Relaxed structures: Y3PdZn2

One point defect at a time was put into Y3PdZn2: Zn vacancy; Pd vacancy; N interstitial. The perfect cell has 24 atoms. Its lattice was held, and the atoms relaxed.

A neutral Zn vacancy in Y3PdZn2 (P4/mmm), 24-atom cell, relaxed in r2SCAN:
{"group": "I4mm", "cell": {"a": 7.092, "c": 21.148}, "sites": [["Pd", "2a", 0, 0, 0.5049], ["Pd", "2a", 0, 0, 0.9918], ["Pd", "4b", 0, 0.5, 0.0006], ["Y", "8c", 0.2469, 0.2469, 0.4181], ["Y", "8c", 0.2473, 0.2473, 0.2511], ["Y", "8c", 0.2489, 0.2489, 0.0803], ["Zn", "2a", 0, 0, 0.1687], ["Zn", "2a", 0, 0, 0.6652], ["Zn", "2a", 0, 0, 0.8354], ["Zn", "4b", 0, 0.5, 0.1676], ["Zn", "4b", 0, 0.5, 0.3334]]}

A neutral Zn vacancy in Y3PdZn2 (P4/mmm), 24-atom cell, relaxed in PBEsol:
{"group": "I4mm", "cell": {"a": 7.024, "c": 20.829}, "sites": [["Pd", "2a", 0, 0, 0.506], ["Pd", "2a", 0, 0, 0.9919], ["Pd", "4b", 0, 0.5, 0.0001], ["Y", "8c", 0.2466, 0.2466, 0.4182], ["Y", "8c", 0.2474, 0.2474, 0.2509], ["Y", "8c", 0.2489, 0.2489, 0.0805], ["Zn", "2a", 0, 0, 0.168], ["Zn", "2a", 0, 0, 0.6656], ["Zn", "2a", 0, 0, 0.8354], ["Zn", "4b", 0, 0.5, 0.1678], ["Zn", "4b", 0, 0.5, 0.3333]]}

A neutral Pd vacancy in Y3PdZn2 (P4/mmm), 24-atom cell, relaxed in r2SCAN:
{"group": "I4/mmm", "cell": {"a": 7.092, "c": 21.148}, "sites": [["Pd", "2a", 0, 0, 0], ["Pd", "4c", 0, 0.5, 0], ["Y", "8f", 0.25, 0.25, 0.25], ["Y", "16m", 0.2496, 0.2496, 0.0809], ["Zn", "4e", 0, 0, 0.1665], ["Zn", "4e", 0, 0, 0.3334], ["Zn", "8g", 0, 0.5, 0.1669]]}

A neutral Pd vacancy in Y3PdZn2 (P4/mmm), 24-atom cell, relaxed in PBEsol:
{"group": "I4/mmm", "cell": {"a": 7.024, "c": 20.829}, "sites": [["Pd", "2a", 0, 0, 0], ["Pd", "4c", 0, 0.5, 0], ["Y", "8f", 0.25, 0.25, 0.25], ["Y", "16m", 0.25, 0.25, 0.0808], ["Zn", "4e", 0, 0, 0.1663], ["Zn", "4e", 0, 0, 0.3332], ["Zn", "8g", 0, 0.5, 0.1669]]}

A neutral N interstitial in Y3PdZn2 (P4/mmm), 24-atom cell, relaxed in r2SCAN:
{"group": "Imm2", "cell": {"a": 7.092, "b": 7.092, "c": 21.148}, "sites": [["N", "2a", 0, 0, 0.4134], ["Pd", "4c", 0.2397, 0.5, 0.7453], ["Pd", "4c", 0.2416, 0.5, 0.2494], ["Y", "4d", 0, 0.2354, 0.3349], ["Y", "4d", 0, 0.237, 0.4933], ["Y", "4d", 0, 0.2426, 0.0017], ["Y", "4d", 0, 0.2445, 0.8258], ["Y", "4d", 0, 0.2453, 0.6656], ["Y", "4d", 0, 0.248, 0.1704], ["Zn", "4c", 0.2151, 0.5, 0.9169], ["Zn", "4c", 0.2399, 0.5, 0.5819], ["Zn", "4c", 0.2413, 0.5, 0.081], ["Zn", "4c", 0.2461, 0, 0.9143]]}

A neutral N interstitial in Y3PdZn2 (P4/mmm), 24-atom cell, relaxed in PBEsol:
{"group": "Imm2", "cell": {"a": 7.024, "b": 7.024, "c": 20.829}, "sites": [["N", "2b", 0, 0.5, 0.413], ["Pd", "4c", 0.2373, 0, 0.7446], ["Pd", "4c", 0.2402, 0, 0.2497], ["Y", "4d", 0, 0.2524, 0.1701], ["Y", "4d", 0, 0.256, 0.6656], ["Y", "4d", 0, 0.256, 0.826], ["Y", "4d", 0, 0.2592, 0.0019], ["Y", "4d", 0, 0.2628, 0.4937], ["Y", "4d", 0, 0.265, 0.3344], ["Zn", "4c", 0.2128, 0, 0.9176], ["Zn", "4c", 0.2382, 0, 0.5824], ["Zn", "4c", 0.2401, 0, 0.0806], ["Zn", "4c", 0.2477, 0.5, 0.914]]}
